Relaxed structures: NOClF4

Hydrostatic pressure was applied to NOClF4. The atoms and the lattice relaxed at each pressure.

NOClF4 (I4cm), relaxed in r2SCAN+D3(BJ) (our DFT code) (doubtful):
{"group": "I4cm", "cell": {"a": 6.032, "c": 10.737}, "sites": [["Cl", "4b", 0, 0.5, 0.1707], ["F", "8c", 0.1437, 0.3563, 0.7849], ["F", "8c", 0.159, 0.341, 0.5468], ["N", "4a", 0, 0, 0.0012], ["O", "4a", 0, 0, 0.4009]]}

NOClF4 (I4cm), relaxed in rVV10 (our DFT code):
{"group": "I4cm", "cell": {"a": 6.057, "c": 10.831}, "sites": [["Cl", "4b", 0, 0.5, 0.1721], ["F", "8c", 0.1479, 0.3521, 0.788], ["F", "8c", 0.1595, 0.3405, 0.5468], ["N", "4a", 0, 0, 0.4976], ["O", "4a", 0, 0, 0.3967]]}

NOClF4 (I4cm), relaxed in LDA (GPAW):
{"group": "I4cm", "cell": {"a": 5.81, "c": 10.191}, "sites": [["Cl", "4b", 0, 0.5, 0.1727], ["F", "8c", 0.1496, 0.3504, 0.7927], ["F", "8c", 0.1616, 0.3384, 0.5445], ["N", "4a", 0, 0, 0.4976], ["O", "4a", 0, 0, 0.3913]]}

NOClF4 (I4cm), relaxed in vdW-DF2 (VASP):
{"group": "I4cm", "cell": {"a": 6.155, "c": 10.844}, "sites": [["Cl", "4b", 0, 0.5, 0.1729], ["F", "8c", 0.1486, 0.3514, 0.7904], ["F", "8c", 0.1593, 0.3407, 0.546], ["N", "4a", 0, 0, 0.4961], ["O", "4a", 0, 0, 0.3941]]}

NOClF4 (I4cm), relaxed in r2SCAN+D3(BJ)-ATM (our DFT code):
{"group": "I4cm", "cell": {"a": 6.035, "c": 10.763}, "sites": [["Cl", "4b", 0, 0.5, 0.1706], ["F", "8c", 0.1437, 0.3563, 0.7845], ["F", "8c", 0.159, 0.341, 0.5469], ["N", "4a", 0, 0, 0.0014], ["O", "4a", 0, 0, 0.4013]]}

NOClF4 (I4cm), relaxed in PBEsol+D3(BJ) (SIESTA):
{"group": "I4cm", "cell": {"a": 5.948, "c": 10.01}, "sites": [["Cl", "4b", 0, 0.5, 0.1725], ["F", "8c", 0.1488, 0.3512, 0.7961], ["F", "8c", 0.1599, 0.3401, 0.5402], ["N", "4a", 0, 0, 0.001], ["O", "4a", 0, 0, 0.3899]]}

NOClF4 (I4cm), at 1.5 GPa, relaxed in r2SCAN+D3(BJ) (our DFT code):
{"group": "I4cm", "cell": {"a": 5.99, "c": 10.277}, "sites": [["Cl", "4b", 0, 0.5, 0.1719], ["F", "8c", 0.1451, 0.3549, 0.7911], ["F", "8c", 0.1596, 0.3404, 0.5437], ["N", "4a", 0, 0, 0.4996], ["O", "4a", 0, 0, 0.3949]]}

NOClF4 (I4cm), at 1.5 GPa, relaxed in rVV10 (our DFT code):
{"group": "I4cm", "cell": {"a": 6.011, "c": 10.423}, "sites": [["Cl", "4b", 0, 0.5, 0.173], ["F", "8c", 0.1492, 0.3508, 0.7931], ["F", "8c", 0.1603, 0.3397, 0.544], ["N", "4a", 0, 0, 0.4967], ["O", "4a", 0, 0, 0.392]]}

NOClF4 (I4cm), at 1.5 GPa, relaxed in vdW-DF2 (VASP):
{"group": "I4cm", "cell": {"a": 6.107, "c": 10.455}, "sites": [["Cl", "4b", 0, 0.5, 0.1735], ["F", "8c", 0.1499, 0.3501, 0.7949], ["F", "8c", 0.1604, 0.3396, 0.5432], ["N", "4a", 0, 0, 0.4959], ["O", "4a", 0, 0, 0.3902]]}

NOClF4 (I4cm), at 1.5 GPa, relaxed in r2SCAN+D3(BJ)-ATM (our DFT code):
{"group": "I4cm", "cell": {"a": 5.991, "c": 10.296}, "sites": [["Cl", "4b", 0, 0.5, 0.1719], ["F", "8c", 0.145, 0.355, 0.7908], ["F", "8c", 0.1596, 0.3404, 0.5438], ["N", "4a", 0, 0, 0.4997], ["O", "4a", 0, 0, 0.3951]]}

NOClF4 (I4cm), at 1.5 GPa, relaxed in HSE06+D3 (VASP):
{"group": "I4cm", "cell": {"a": 6.009, "c": 10.424}, "sites": [["Cl", "4b", 0, 0.5, 0.1713], ["F", "8c", 0.1408, 0.3592, 0.7869], ["F", "8c", 0.1598, 0.3402, 0.5467], ["N", "4a", 0, 0, 0.0009], ["O", "4a", 0, 0, 0.3967]]}

NOClF4 (I4cm), at 3 GPa, relaxed in r2SCAN+D3(BJ) (our DFT code):
{"group": "I4cm", "cell": {"a": 5.958, "c": 9.952}, "sites": [["Cl", "4b", 0, 0.5, 0.1725], ["F", "8c", 0.146, 0.354, 0.7953], ["F", "8c", 0.1605, 0.3395, 0.5413], ["N", "4a", 0, 0, 0.4992], ["O", "4a", 0, 0, 0.3911]]}

NOClF4 (I4cm), at 3 GPa, relaxed in rVV10 (our DFT code):
{"group": "I4cm", "cell": {"a": 5.98, "c": 10.106}, "sites": [["Cl", "4b", 0, 0.5, 0.1735], ["F", "8c", 0.1501, 0.3499, 0.7969], ["F", "8c", 0.1612, 0.3388, 0.5416], ["N", "4a", 0, 0, 0.4967], ["O", "4a", 0, 0, 0.3887]]}

NOClF4 (I4cm), at 3 GPa, relaxed in vdW-DF2 (VASP):
{"group": "I4cm", "cell": {"a": 6.074, "c": 10.144}, "sites": [["Cl", "4b", 0, 0.5, 0.1739], ["F", "8c", 0.1507, 0.3493, 0.7985], ["F", "8c", 0.1614, 0.3386, 0.5409], ["N", "4a", 0, 0, 0.4961], ["O", "4a", 0, 0, 0.3873]]}

NOClF4 (I4cm), at 3 GPa, relaxed in r2SCAN+D3(BJ)-ATM (our DFT code):
{"group": "I4cm", "cell": {"a": 5.96, "c": 9.967}, "sites": [["Cl", "4b", 0, 0.5, 0.1725], ["F", "8c", 0.1459, 0.3541, 0.7951], ["F", "8c", 0.1605, 0.3395, 0.5414], ["N", "4a", 0, 0, 0.4992], ["O", "4a", 0, 0, 0.3913]]}

NOClF4 (I4cm), at 3 GPa, relaxed in HSE06+D3 (VASP):
{"group": "I4cm", "cell": {"a": 5.966, "c": 10.122}, "sites": [["Cl", "4b", 0, 0.5, 0.1721], ["F", "8c", 0.1418, 0.3582, 0.7908], ["F", "8c", 0.1609, 0.3391, 0.5446], ["N", "4a", 0, 0, 0.0002], ["O", "4a", 0, 0, 0.3929]]}

NOClF4 (I4cm), at 4.5 GPa, relaxed in r2SCAN+D3(BJ) (our DFT code) (doubtful):
{"group": "I4cm", "cell": {"a": 5.932, "c": 9.695}, "sites": [["Cl", "4b", 0, 0.5, 0.1729], ["F", "8c", 0.1466, 0.3534, 0.7985], ["F", "8c", 0.1616, 0.3384, 0.5393], ["N", "4a", 0, 0, 0.4991], ["O", "4a", 0, 0, 0.3883]]}

NOClF4 (I4cm), at 4.5 GPa, relaxed in rVV10 (our DFT code):
{"group": "I4cm", "cell": {"a": 5.955, "c": 9.847}, "sites": [["Cl", "4b", 0, 0.5, 0.1738], ["F", "8c", 0.1507, 0.3493, 0.8], ["F", "8c", 0.1621, 0.3379, 0.5396], ["N", "4a", 0, 0, 0.4969], ["O", "4a", 0, 0, 0.3862]]}

NOClF4 (I4cm), at 4.5 GPa, relaxed in LDA (GPAW):
{"group": "I4cm", "cell": {"a": 5.764, "c": 9.405}, "sites": [["Cl", "4b", 0, 0.5, 0.1735], ["F", "8c", 0.1509, 0.3491, 0.8025], ["F", "8c", 0.164, 0.336, 0.538], ["N", "4a", 0, 0, 0.4983], ["O", "4a", 0, 0, 0.3833]]}

NOClF4 (I4cm), at 4.5 GPa, relaxed in vdW-DF2 (VASP):
{"group": "I4cm", "cell": {"a": 6.047, "c": 9.885}, "sites": [["Cl", "4b", 0, 0.5, 0.1741], ["F", "8c", 0.1513, 0.3487, 0.8014], ["F", "8c", 0.1624, 0.3376, 0.5389], ["N", "4a", 0, 0, 0.4965], ["O", "4a", 0, 0, 0.3848]]}

NOClF4 (I4cm), at 4.5 GPa, relaxed in r2SCAN+D3(BJ)-ATM (our DFT code):
{"group": "I4cm", "cell": {"a": 5.933, "c": 9.711}, "sites": [["Cl", "4b", 0, 0.5, 0.1729], ["F", "8c", 0.1465, 0.3535, 0.7984], ["F", "8c", 0.1615, 0.3385, 0.5394], ["N", "4a", 0, 0, 0.4991], ["O", "4a", 0, 0, 0.3884]]}

NOClF4 (I4cm), at 4.5 GPa, relaxed in HSE06+D3 (VASP):
{"group": "I4cm", "cell": {"a": 5.931, "c": 9.872}, "sites": [["Cl", "4b", 0, 0.5, 0.1725], ["F", "8c", 0.1426, 0.3574, 0.7939], ["F", "8c", 0.1622, 0.3378, 0.5429], ["N", "4a", 0, 0, 0.5], ["O", "4a", 0, 0, 0.39]]}

NOClF4 (I4cm), at 4.5 GPa, relaxed in PBEsol+D3(BJ) (SIESTA):
{"group": "I4cm", "cell": {"a": 5.853, "c": 9.502}, "sites": [["Cl", "4b", 0, 0.5, 0.1732], ["F", "8c", 0.1513, 0.3487, 0.8021], ["F", "8c", 0.163, 0.337, 0.5367], ["N", "4a", 0, 0, 0.0011], ["O", "4a", 0, 0, 0.3841]]}
